Relaxed structures: Hf2Ta2SSe7

One point defect at a time was put into Hf2Ta2SSe7: Se vacancy (site 4 of 7); Hf vacancy (site 1 of 2); Ta interstitial. The perfect cell has 36 atoms. Its lattice was held, and the atoms relaxed.

Hf2Ta2SSe7 (P3m1), relaxed in rVV10:
{"group": "P3m1", "cell": {"a": 3.653, "c": 24.766}, "sites": [["Hf", "1c", "2/3", "1/3", 0.2472], ["Hf", "1c", "2/3", "1/3", 0.502], ["S", "1a", 0, 0, 0.9365], ["Se", "1a", 0, 0, 0.1805], ["Se", "1a", 0, 0, 0.4355], ["Se", "1a", 0, 0, 0.6894], ["Se", "1b", "1/3", "2/3", 0.0593], ["Se", "1b", "1/3", "2/3", 0.3137], ["Se", "1b", "1/3", "2/3", 0.5687], ["Se", "1b", "1/3", "2/3", 0.8195], ["Ta", "1c", "2/3", "1/3", 0.7544], ["Ta", "1c", "2/3", "1/3", 0.9935]]}

A neutral Se vacancy (site 4 of 7) in Hf2Ta2SSe7 (P3m1), 36-atom cell, relaxed in r2SCAN+D3(BJ) (doubtful: the cell's symmetry or starting geometry may have kept it from a lower structure):
{"group": "P31m", "cell": {"a": 6.246, "c": 24.718}, "sites": [["Hf", "3c", 0, 0.6281, 0.7556], ["Hf", "3c", 0, 0.6665, 0.4974], ["S", "3c", 0, 0.333, 0.0627], ["Se", "1a", 0, 0, 0.1815], ["Se", "1a", 0, 0, 0.432], ["Se", "1a", 0, 0, 0.9423], ["Se", "2b", "1/3", "2/3", 0.1816], ["Se", "2b", "1/3", "2/3", 0.432], ["Se", "2b", "1/3", "2/3", 0.6854], ["Se", "2b", "1/3", "2/3", 0.9417], ["Se", "3c", 0, 0.3137, 0.8187], ["Se", "3c", 0, 0.3328, 0.5631], ["Se", "3c", 0, 0.3334, 0.3093], ["Ta", "3c", 0, 0.665, 0.0065], ["Ta", "3c", 0, 0.6669, 0.2454]]}

A neutral Se vacancy (site 4 of 7) in Hf2Ta2SSe7 (P3m1), 36-atom cell, relaxed in rVV10 (doubtful: the cell's symmetry or starting geometry may have kept it from a lower structure):
{"group": "P31m", "cell": {"a": 6.327, "c": 24.766}, "sites": [["Hf", "3c", 0, 0.6286, 0.7552], ["Hf", "3c", 0, 0.6664, 0.4977], ["S", "3c", 0, 0.332, 0.0635], ["Se", "1a", 0, 0, 0.1804], ["Se", "1a", 0, 0, 0.4312], ["Se", "1a", 0, 0, 0.9417], ["Se", "2b", "1/3", "2/3", 0.1803], ["Se", "2b", "1/3", "2/3", 0.4312], ["Se", "2b", "1/3", "2/3", 0.6838], ["Se", "2b", "1/3", "2/3", 0.9404], ["Se", "3c", 0, 0.3145, 0.8195], ["Se", "3c", 0, 0.3326, 0.5644], ["Se", "3c", 0, 0.3333, 0.3105], ["Ta", "3c", 0, 0.6624, 0.0068], ["Ta", "3c", 0, 0.6665, 0.2454]]}

A neutral Hf vacancy (site 1 of 2) in Hf2Ta2SSe7 (P3m1), 36-atom cell, relaxed in r2SCAN+D3(BJ):
{"group": "P31m", "cell": {"a": 6.246, "c": 24.718}, "sites": [["Hf", "1a", 0, 0, 0.4901], ["Hf", "2b", "1/3", "2/3", 0.4911], ["Hf", "2b", "1/3", "2/3", 0.7742], ["S", "3c", 0, 0.6675, 0.0638], ["Se", "3c", 0, 0.3333, 0.1791], ["Se", "3c", 0, 0.3344, 0.4251], ["Se", "3c", 0, 0.3352, 0.9431], ["Se", "3c", 0, 0.4726, 0.6896], ["Se", "3c", 0, 0.6667, 0.3065], ["Se", "3c", 0, 0.6682, 0.5557], ["Se", "3c", 0, 0.6839, 0.829], ["Ta", "1a", 0, 0, 0.0071], ["Ta", "1a", 0, 0, 0.2429], ["Ta", "2b", "1/3", "2/3", 0.0077], ["Ta", "2b", "1/3", "2/3", 0.2429]]}

A neutral Hf vacancy (site 1 of 2) in Hf2Ta2SSe7 (P3m1), 36-atom cell, relaxed in rVV10:
{"group": "P31m", "cell": {"a": 6.327, "c": 24.766}, "sites": [["Hf", "1a", 0, 0, 0.4904], ["Hf", "2b", "1/3", "2/3", 0.4916], ["Hf", "2b", "1/3", "2/3", 0.7735], ["S", "3c", 0, 0.6675, 0.065], ["Se", "3c", 0, 0.3333, 0.1781], ["Se", "3c", 0, 0.3346, 0.4243], ["Se", "3c", 0, 0.3354, 0.9424], ["Se", "3c", 0, 0.4709, 0.6877], ["Se", "3c", 0, 0.6667, 0.3078], ["Se", "3c", 0, 0.6685, 0.5571], ["Se", "3c", 0, 0.6867, 0.8286], ["Ta", "1a", 0, 0, 0.0077], ["Ta", "1a", 0, 0, 0.243], ["Ta", "2b", "1/3", "2/3", 0.0084], ["Ta", "2b", "1/3", "2/3", 0.243]]}

A neutral Ta interstitial in Hf2Ta2SSe7 (P3m1), 36-atom cell, relaxed in r2SCAN+D3(BJ):
{"group": "P31m", "cell": {"a": 6.246, "c": 24.718}, "sites": [["Hf", "1a", 0, 0, 0.503], ["Hf", "1a", 0, 0, 0.7476], ["Hf", "2b", "1/3", "2/3", 0.4973], ["Hf", "2b", "1/3", "2/3", 0.7534], ["S", "3c", 0, 0.6666, 0.0619], ["Se", "3c", 0, 0.3297, 0.4346], ["Se", "3c", 0, 0.3332, 0.9409], ["Se", "3c", 0, 0.3334, 0.1826], ["Se", "3c", 0, 0.3466, 0.6828], ["Se", "3c", 0, 0.6535, 0.5679], ["Se", "3c", 0, 0.6668, 0.3105], ["Se", "3c", 0, 0.6703, 0.8161], ["Ta", "1a", 0, 0, 0.0057], ["Ta", "1a", 0, 0, 0.2464], ["Ta", "1a", 0, 0, 0.6253], ["Ta", "2b", "1/3", "2/3", 0.0055], ["Ta", "2b", "1/3", "2/3", 0.2466]]}

A neutral Ta interstitial in Hf2Ta2SSe7 (P3m1), 36-atom cell, relaxed in rVV10:
{"group": "P31m", "cell": {"a": 6.327, "c": 24.766}, "sites": [["Hf", "1a", 0, 0, 0.5016], ["Hf", "1a", 0, 0, 0.7492], ["Hf", "2b", "1/3", "2/3", 0.4953], ["Hf", "2b", "1/3", "2/3", 0.7556], ["S", "3c", 0, 0.6666, 0.0633], ["Se", "3c", 0, 0.3293, 0.4317], ["Se", "3c", 0, 0.3332, 0.9405], ["Se", "3c", 0, 0.3334, 0.1807], ["Se", "3c", 0, 0.3476, 0.6835], ["Se", "3c", 0, 0.6524, 0.5673], ["Se", "3c", 0, 0.6669, 0.3108], ["Se", "3c", 0, 0.6708, 0.8192], ["Ta", "1a", 0, 0, 0.0065], ["Ta", "1a", 0, 0, 0.2456], ["Ta", "1a", 0, 0, 0.6254], ["Ta", "2b", "1/3", "2/3", 0.0063], ["Ta", "2b", "1/3", "2/3", 0.2458]]}
